Relaxed structures: SnSi4Ge5

In SnSi4Ge5, one Ge atom in 15 (site 5 of 5) was replaced by C, As or Bi. All runs used one cell of 30 atoms, in which the atoms and the lattice relaxed.

C substituting for Ge (site 5 of 5) in SnSi4Ge5 (Cm), 1 in 15, relaxed in PBEsol (GPAW):
30
Lattice="-6.5371 -5.9055 0.0087 -6.5371 5.9055 0.0087 4.7656 0 -8.4232" pbc="T T T"
Si -1.649 -5.581 -8.327
Si -1.649 -2.293 -8.327
C -1.113 -3.937 -7.356
Ge -1.146 -0.093 -7.332
Ge -1.146 4.03 -7.332
Si -5.374 -1.956 -6.773
Si 1.163 -0.013 -6.782
Si -5.766 1.969 -6.818
Ge -4.837 -3.937 -5.552
Ge -5.024 0.045 -5.504
Ge -5.024 3.892 -5.504
Sn -2.217 -3.937 -5.34
Sn -2.438 0.068 -5.084
Sn -2.438 3.869 -5.084
Ge -1.746 -1.978 -3.692
Ge -8.283 0.009 -3.683
Ge -1.637 1.969 -3.565
Si -5.782 -3.937 -3.338
Si -5.949 -0.053 -3.29
Si -5.949 3.99 -3.29
Ge -5.356 1.969 -2.132
Ge -5.258 -2.002 -2.02
Ge -11.795 0.033 -2.011
Si -2.893 -1.967 -1.6
Si -9.43 -0.001 -1.591
Si -2.989 1.969 -1.594
Ge -2.268 0.045 -0.356
Ge -8.805 -2.014 -0.347
Ge -8.984 1.969 -0.298
Si -6.576 1.969 -0.052

As substituting for Ge (site 5 of 5) in SnSi4Ge5 (Cm), 1 in 15, relaxed in PBEsol (GPAW):
30
Lattice="-6.6031 -6.0338 -0.0051 -6.6031 6.0338 -0.0051 4.7958 0 -8.5158" pbc="T T T"
As -1.182 -4.023 -7.422
Ge -1.161 0.012 -7.42
Ge -1.161 4.01 -7.42
Si -5.441 -2.009 -6.849
Si 1.162 -0.003 -6.844
Si -5.431 2.011 -6.834
Ge -4.999 -4.023 -5.594
Ge -5.011 -0.007 -5.567
Ge -5.011 4.03 -5.567
Sn -2.438 -4.023 -5.056
Sn -2.426 0.022 -5.133
Sn -2.426 4.001 -5.133
Ge -8.339 -0.035 -3.652
Ge -1.736 -1.976 -3.647
Ge -1.736 2.011 -3.639
Si -5.96 -4.023 -3.386
Si -5.973 -0.005 -3.365
Si -5.973 4.028 -3.365
Ge -5.332 -2.019 -2.173
Ge -11.935 0.007 -2.178
Ge -5.358 2.011 -2.168
Si -2.981 -2.007 -1.606
Si -9.584 -0.004 -1.611
Si -2.999 2.011 -1.608
Ge -8.986 -2.02 -0.392
Ge -2.383 0.009 -0.387
Ge -8.996 2.011 -0.402
Si -6.58 -1.974 -0.109
Si -6.593 2.011 -0.097
Si -6.58 5.996 -0.109

Bi substituting for Ge (site 5 of 5) in SnSi4Ge5 (Cm), 1 in 15, relaxed in PBEsol (GPAW) (doubtful):
30
Lattice="-6.6588 -6.0563 -0.0162 -6.6588 6.0563 -0.0162 4.822 0 -8.5824" pbc="T T T"
Bi -1.211 -4.038 -7.454
Ge -1.179 0.04 -7.485
Ge -1.179 3.998 -7.485
Si -5.502 -2.019 -6.913
Si 1.157 0 -6.897
Si -5.272 2.019 -6.874
Ge -5.105 -4.038 -5.626
Ge -5.005 -0.025 -5.619
Ge -5.005 4.062 -5.619
Sn -2.422 -0.014 -5.165
Sn -2.422 4.052 -5.165
Sn -2.585 -4.038 -4.913
Ge -1.791 2.019 -3.684
Ge -1.735 -1.975 -3.621
Ge -8.394 -0.044 -3.637
Si -6.076 -4.038 -3.428
Si -6.008 0.02 -3.429
Si -6.008 4.018 -3.429
Ge -5.393 -2.014 -2.257
Ge -12.052 -0.005 -2.273
Ge -5.375 2.019 -2.199
Si -3.046 -2.018 -1.618
Si -9.705 -0.001 -1.634
Si -3.023 2.019 -1.629
Ge -9.107 -2.011 -0.419
Ge -2.448 -0.008 -0.403
Ge -9.03 2.019 -0.447
Si -6.7 -1.832 -0.237
Si -6.7 5.869 -0.237
Si -6.624 2.019 -0.13
